Relaxed structures: Sn2Ge2SeTe3

In Sn2Ge2SeTe3, one Sn atom in 8 (8-fold site) was replaced by In or Bi. All runs used one cell of 32 atoms, in which the atoms and the lattice relaxed.

Sn2Ge2SeTe3 (Pm), relaxed in rev-vdW-DF2 (VASP):
{"group": "Pm", "cell": {"a": 4.58, "b": 4.248, "c": 11.857, "beta": 90.62}, "sites": [["Ge", "1a", 0.0808, 0, 0.8619], ["Ge", "1a", 0.405, 0, 0.3841], ["Se", "1a", 0.0208, 0, 0.6485], ["Sn", "1b", 0.6207, 0.5, 0.6116], ["Sn", "1b", 0.913, 0.5, 0.1082], ["Te", "1a", 0.4691, 0, 0.1537], ["Te", "1b", 0.4912, 0.5, 0.8646], ["Te", "1b", 0.9995, 0.5, 0.3674]]}

In substituting for Sn (8-fold site) in Sn2Ge2SeTe3 (Pm), 1 in 8, relaxed in r2SCAN+rVV10 (VASP):
32
Lattice="9.2767 0 0.0859 4.6384 -8.3687 0.0429 4.5299 0 -11.799" pbc="T T T"
Sn 9.658 -6.277 -10.435
Sn 14.349 -6.277 -10.449
Sn 9.672 -2.1 -10.436
Sn 14.311 -2.084 -10.393
Te 11.667 -8.361 -9.898
Te 7.042 -4.175 -9.936
Te 11.667 -4.192 -9.898
Te 11.68 -0.009 -9.893
Te 9.191 -6.277 -7.418
Te 13.849 -6.277 -7.374
Te 4.558 -2.104 -7.446
Te 9.196 -2.08 -7.403
Ge 12.008 -8.346 -7.174
Ge 7.372 -4.178 -7.223
Ge 12.008 -4.207 -7.174
Ge 12.01 -0.006 -7.18
In 10.977 -6.277 -4.577
Sn 6.298 -6.277 -4.522
Sn 6.278 -2.12 -4.512
Sn 10.917 -2.065 -4.469
Se 4.468 -0.067 -4.151
Se 4.482 -4.214 -4.081
Se 9.107 -4.117 -4.108
Se 13.758 -8.339 -3.995
Ge 4.213 -0.016 -1.69
Te 7 -6.277 -1.565
Ge 4.174 -4.201 -1.584
Ge 8.851 -4.169 -1.647
Te 2.331 -2.1 -1.577
Ge 13.451 -8.352 -1.498
Te 11.606 -6.277 -1.48
Te 6.969 -2.084 -1.534

In substituting for Sn (8-fold site) in Sn2Ge2SeTe3 (Pm), 1 in 8, relaxed in rev-vdW-DF2 (VASP):
32
Lattice="9.0796 0 0.0469 4.5398 -8.4681 0.0235 4.484 0 -11.8917" pbc="T T T"
Sn 9.417 -6.351 -10.586
Sn 14.005 -6.351 -10.591
Sn 9.435 -2.127 -10.574
Sn 13.975 -2.107 -10.551
Te 11.469 -8.46 -10.026
Te 6.932 -4.227 -10.027
Te 11.469 -4.242 -10.026
Te 11.472 -0.007 -10.004
Te 9.081 -6.351 -7.509
Te 13.621 -6.351 -7.458
Te 4.539 -2.124 -7.502
Te 9.079 -2.11 -7.478
Ge 11.748 -8.454 -7.275
Ge 7.222 -4.234 -7.287
Ge 11.748 -4.248 -7.275
Ge 11.762 0 -7.263
Sn 6.249 -6.351 -4.569
In 10.831 -6.351 -4.643
Sn 6.223 -2.15 -4.557
Sn 10.763 -2.084 -4.533
Se 4.384 -4.262 -4.153
Se 8.889 -4.16 -4.195
Se 4.349 -0.074 -4.218
Se 13.464 -8.441 -4.106
Ge 8.723 -4.215 -1.701
Ge 4.183 -0.019 -1.724
Ge 13.23 -8.444 -1.573
Te 6.835 -6.351 -1.555
Ge 4.151 -4.258 -1.62
Te 11.336 -6.351 -1.485
Te 2.266 -2.133 -1.55
Te 6.806 -2.101 -1.526

Bi substituting for Sn (8-fold site) in Sn2Ge2SeTe3 (Pm), 1 in 8, relaxed in r2SCAN+rVV10 (VASP):
32
Lattice="9.2598 0 0.0566 4.6299 -8.433 0.0283 4.5596 0 -11.7852" pbc="T T T"
Sn 9.625 -6.325 -10.484
Sn 14.231 -6.325 -10.393
Sn 9.619 -2.096 -10.448
Sn 14.249 -2.121 -10.42
Te 6.998 -0.002 -9.96
Te 16.261 -8.424 -9.881
Te 7.001 -4.225 -9.937
Te 11.628 -4.214 -9.932
Te 4.558 -2.105 -7.46
Te 9.193 -6.325 -7.435
Te 13.807 -6.325 -7.391
Te 9.188 -2.112 -7.431
Ge 7.372 -0.01 -7.254
Ge 7.377 -4.215 -7.223
Ge 12.002 -4.206 -7.226
Ge 12.007 -0.002 -7.195
Sn 6.34 -6.325 -4.562
Sn 6.345 -2.175 -4.586
Sn 10.975 -2.041 -4.558
Bi 10.931 -6.325 -4.538
Se 4.525 -4.251 -4.091
Se 9.195 -4.17 -4.055
Se 4.565 -0.046 -4.083
Se 13.785 -8.398 -4.035
Te 7.01 -6.325 -1.608
Te 11.627 -6.325 -1.576
Ge 4.216 -4.205 -1.588
Te 2.375 -2.089 -1.648
Te 7.005 -2.128 -1.62
Ge 8.846 -0.011 -1.56
Ge 8.851 -8.431 -1.527
Ge 8.851 -4.218 -1.527

Bi substituting for Sn (8-fold site) in Sn2Ge2SeTe3 (Pm), 1 in 8, relaxed in rev-vdW-DF2 (VASP):
32
Lattice="9.0825 0 0.0418 4.5412 -8.4962 0.0209 4.4916 0 -11.8565" pbc="T T T"
Sn 9.381 -6.372 -10.585
Sn 9.381 -2.115 -10.575
Sn 13.922 -2.133 -10.554
Sn 13.903 -6.372 -10.509
Te 15.973 -8.491 -9.964
Te 6.891 -4.254 -10.006
Te 11.43 -4.245 -10.013
Te 6.888 -0.003 -10.034
Te 9.072 -6.372 -7.475
Te 4.524 -2.116 -7.507
Te 9.065 -2.132 -7.486
Te 13.589 -6.372 -7.448
Ge 7.208 -4.252 -7.261
Ge 11.74 -4.227 -7.274
Ge 7.198 -0.021 -7.295
Ge 16.29 -8.493 -7.22
Sn 6.288 -6.372 -4.604
Bi 10.837 -6.372 -4.565
Sn 6.279 -2.168 -4.634
Sn 10.82 -2.08 -4.613
Se 13.493 -8.465 -4.1
Se 4.411 -4.28 -4.142
Se 9.004 -4.236 -4.1
Se 4.463 -0.012 -4.12
Te 6.836 -6.372 -1.59
Te 11.394 -6.372 -1.556
Ge 4.203 -4.228 -1.599
Te 2.305 -2.1 -1.625
Te 6.846 -2.148 -1.604
Ge 8.745 -0.02 -1.578
Ge 8.733 -8.486 -1.534
Ge 8.733 -4.258 -1.534
